Relaxed structures: TaVSi2As2

One point defect at a time was put into TaVSi2As2: Si vacancy; As-on-Si antisite; Ta-on-As antisite (next to 4 As, 4 Ta and 1 V). The perfect cell has 24 atoms. Its lattice was held, and the atoms relaxed.

A neutral Si vacancy in TaVSi2As2 (P4mm), 24-atom cell, relaxed in r2SCAN:
{"group": "Imm2", "cell": {"a": 6.892, "b": 6.892, "c": 15.339}, "sites": [["As", "4c", 0.2464, 0.5, 0.9315], ["As", "4c", 0.25, 0.5, 0.4271], ["As", "4d", 0, 0.2499, 0.8172], ["As", "4d", 0, 0.2553, 0.3126], ["Si", "2a", 0, 0, 0.1329], ["Si", "2a", 0, 0, 0.6305], ["Si", "2b", 0, 0.5, 0.6311], ["Si", "8e", 0.2416, 0.2591, 0.1314], ["Ta", "4d", 0, 0.2425, 0.999], ["Ta", "4d", 0, 0.2502, 0.4988], ["V", "4c", 0.241, 0, 0.7544], ["V", "4c", 0.2499, 0.5, 0.7544]]}

A neutral Si vacancy in TaVSi2As2 (P4mm), 24-atom cell, relaxed in PBEsol:
{"group": "Imm2", "cell": {"a": 6.845, "b": 6.845, "c": 15.274}, "sites": [["As", "4c", 0.2474, 0.5, 0.93], ["As", "4c", 0.2498, 0.5, 0.4266], ["As", "4d", 0, 0.2502, 0.8173], ["As", "4d", 0, 0.2547, 0.3132], ["Si", "2a", 0, 0, 0.1325], ["Si", "2a", 0, 0, 0.6312], ["Si", "2b", 0, 0.5, 0.6315], ["Si", "8e", 0.2391, 0.2616, 0.1316], ["Ta", "4d", 0, 0.244, 0.9987], ["Ta", "4d", 0, 0.25, 0.499], ["V", "4c", 0.2417, 0, 0.755], ["V", "4c", 0.2498, 0, 0.2543]]}

A neutral As-on-Si antisite in TaVSi2As2 (P4mm), 24-atom cell, relaxed in r2SCAN:
{"group": "Imm2", "cell": {"a": 6.892, "b": 6.892, "c": 15.339}, "sites": [["As", "2b", 0, 0.5, 0.131], ["As", "4c", 0.2498, 0.5, 0.9284], ["As", "4c", 0.2499, 0, 0.928], ["As", "4d", 0, 0.2492, 0.3166], ["As", "4d", 0, 0.2496, 0.8163], ["Si", "2a", 0, 0, 0.1318], ["Si", "2a", 0, 0, 0.631], ["Si", "2b", 0, 0.5, 0.6314], ["Si", "8e", 0.245, 0.2554, 0.6314], ["Ta", "4d", 0, 0.2483, 0.9995], ["Ta", "4d", 0, 0.2499, 0.4994], ["V", "4c", 0.2495, 0, 0.7533], ["V", "4c", 0.2497, 0.5, 0.7538]]}

A neutral As-on-Si antisite in TaVSi2As2 (P4mm), 24-atom cell, relaxed in PBEsol:
{"group": "Imm2", "cell": {"a": 6.845, "b": 6.845, "c": 15.274}, "sites": [["As", "2b", 0, 0.5, 0.1314], ["As", "4c", 0.2498, 0.5, 0.9276], ["As", "4c", 0.2499, 0, 0.9273], ["As", "4d", 0, 0.2492, 0.3167], ["As", "4d", 0, 0.2497, 0.8164], ["Si", "2a", 0, 0, 0.1321], ["Si", "2a", 0, 0, 0.6312], ["Si", "2b", 0, 0.5, 0.6317], ["Si", "8e", 0.2451, 0.2552, 0.6317], ["Ta", "4d", 0, 0.2485, 0.9996], ["Ta", "4d", 0, 0.25, 0.4993], ["V", "4c", 0.2494, 0.5, 0.7539], ["V", "4c", 0.2495, 0, 0.7533]]}

A neutral Ta-on-As antisite (next to 4 As, 4 Ta and 1 V) in TaVSi2As2 (P4mm), 24-atom cell, relaxed in r2SCAN:
{"group": "I4mm", "cell": {"a": 6.892, "c": 15.339}, "sites": [["As", "2a", 0, 0, 0.1779], ["As", "4b", 0, 0.5, 0.1787], ["As", "8c", 0.2434, 0.2434, 0.5672], ["Si", "8d", 0, 0.25, 0.8821], ["Si", "8d", 0, 0.2528, 0.3816], ["Ta", "2a", 0, 0, 0.6649], ["Ta", "8c", 0.2483, 0.2483, 0.2515], ["V", "2a", 0, 0, 0.0048], ["V", "2a", 0, 0, 0.4981], ["V", "4b", 0, 0.5, 0.0046]]}

A neutral Ta-on-As antisite (next to 4 As, 4 Ta and 1 V) in TaVSi2As2 (P4mm), 24-atom cell, relaxed in PBEsol:
{"group": "I4mm", "cell": {"a": 6.845, "c": 15.274}, "sites": [["As", "2a", 0, 0, 0.1772], ["As", "4b", 0, 0.5, 0.1777], ["As", "8c", 0.2441, 0.2441, 0.5673], ["Si", "8d", 0, 0.25, 0.8823], ["Si", "8d", 0, 0.2526, 0.3818], ["Ta", "2a", 0, 0, 0.6656], ["Ta", "8c", 0.2481, 0.2481, 0.2513], ["V", "2a", 0, 0, 0.0049], ["V", "2a", 0, 0, 0.4986], ["V", "4b", 0, 0.5, 0.0047]]}
